Relaxed structures: NbWS2Se2

Sheets with different numbers of (100) layers were taken from layered NbWS2Se2, stacked as in the bulk. Indices refer to the conventional cell of the ordered crystal (Cm). On the hexagonal axes of the simpler crystal in which Nb and W aren't told apart, (100) is of the type {0001}. Each sheet stands free in vacuum, and its atoms and in-plane lattice relaxed.

NbWS2Se2 (Cm), relaxed in PBE+D3(BJ):
{"group": "Cm", "cell": {"a": 12.292, "b": 3.296, "c": 5.719, "beta": 98.97}, "sites": [["Nb", "2a", 0.0068, 0, 0.0075], ["S", "2a", 0.1296, 0, 0.7047], ["S", "2a", 0.1329, 0.5, 0.2161], ["Se", "2a", 0.3636, 0, 0.1244], ["Se", "2a", 0.3671, 0.5, 0.6187], ["W", "2a", 0.0062, 0.5, 0.4973]]}
